Relaxed structures: Y3Cu2

Films of Y3Cu2 with (100) faces were cut to different thicknesses. Each has the bulk's composition, and bare surfaces. The in-plane lattice was held at the bulk's, and all atoms relaxed.

The (100) surface of Y3Cu2 (Cmmm), 4.4 Å film, relaxed in r2SCAN (VASP):
10
Lattice="14.1024 0 0 0 3.8298 0 0 0 15.2149" pbc="T T F"
Y 7.051 0 6.302
Cu 4.254 0 6.617
Cu 9.848 0 6.617
Y 2.005 1.915 6.682
Y 12.098 1.915 6.682
Y 5.046 1.915 8.533
Y 9.056 1.915 8.533
Cu 2.797 0 8.598
Cu 11.305 0 8.598
Y 0 0 8.913

The (100) surface of Y3Cu2 (Cmmm), 4.4 Å film, relaxed in PBEsol (GPAW):
10
Lattice="14.0352 0 0 0 3.7211 0 0 0 15.2149" pbc="T T F"
Y 7.018 0 6.283
Cu 4.225 0 6.587
Cu 9.81 0 6.587
Y 1.968 1.861 6.723
Y 12.067 1.861 6.723
Y 5.05 1.861 8.492
Y 8.985 1.861 8.492
Cu 2.792 0 8.627
Cu 11.243 0 8.627
Y 0 0 8.931

The (100) surface of Y3Cu2 (Cmmm), 6.6 Å film, relaxed in r2SCAN (VASP):
15
Lattice="14.1024 0 0 0 3.8298 0 0 0 17.4299" pbc="T T F"
Y 7.051 0 6.494
Y 2.108 1.915 6.62
Y 11.994 1.915 6.62
Cu 4.247 0 6.666
Cu 9.855 0 6.666
Y 0 0 8.715
Cu 2.817 0 8.715
Cu 11.285 0 8.715
Y 5.081 1.915 8.715
Y 9.022 1.915 8.715
Cu 4.247 0 10.764
Cu 9.855 0 10.764
Y 2.108 1.915 10.81
Y 11.994 1.915 10.81
Y 7.051 0 10.936

The (100) surface of Y3Cu2 (Cmmm), 6.6 Å film, relaxed in PBEsol (GPAW):
15
Lattice="14.0352 0 0 0 3.7211 0 0 0 17.4299" pbc="T T F"
Y 7.018 0 6.468
Y 2.091 1.861 6.64
Y 11.945 1.861 6.64
Cu 4.237 0 6.659
Cu 9.798 0 6.659
Y 0 0 8.715
Cu 2.819 0 8.715
Cu 11.216 0 8.715
Y 5.126 1.861 8.715
Y 8.909 1.861 8.715
Cu 4.237 0 10.771
Cu 9.798 0 10.771
Y 2.091 1.861 10.79
Y 11.945 1.861 10.79
Y 7.018 0 10.962

The (100) surface of Y3Cu2 (Cmmm), 8.9 Å film, relaxed in r2SCAN (VASP):
20
Lattice="14.1024 0 0 0 3.8298 0 0 0 19.6448" pbc="T T F"
Y 7.051 0 6.46
Cu 4.216 0 6.631
Cu 9.887 0 6.631
Y 2.042 1.915 6.645
Y 12.061 1.915 6.645
Y 4.989 1.915 8.644
Y 9.114 1.915 8.644
Cu 2.833 0 8.723
Cu 11.269 0 8.723
Y 0 0 8.87
Y 7.051 0 10.775
Cu 4.218 0 10.921
Cu 9.884 0 10.921
Y 2.062 1.915 11.001
Y 12.04 1.915 11.001
Cu 2.835 0 13.014
Cu 11.267 0 13.014
Y 5.01 1.915 12.999
Y 9.093 1.915 12.999
Y 0 0 13.185

The (100) surface of Y3Cu2 (Cmmm), 8.9 Å film, relaxed in PBEsol (GPAW):
20
Lattice="14.0352 0 0 0 3.7211 0 0 0 19.6448" pbc="T T F"
Y 7.018 0 6.454
Cu 4.227 0 6.637
Cu 9.808 0 6.637
Y 2.069 1.861 6.645
Y 11.966 1.861 6.645
Cu 2.822 0 8.728
Cu 11.213 0 8.728
Y 5.018 1.861 8.665
Y 9.017 1.861 8.665
Y 0 0 8.763
Cu 4.196 0 10.916
Y 7.018 0 10.881
Cu 9.84 0 10.916
Y 2 1.861 10.98
Y 12.035 1.861 10.98
Cu 2.79 0 13.008
Cu 11.245 0 13.008
Y 4.948 1.861 13
Y 9.087 1.861 13
Y 0 0 13.191
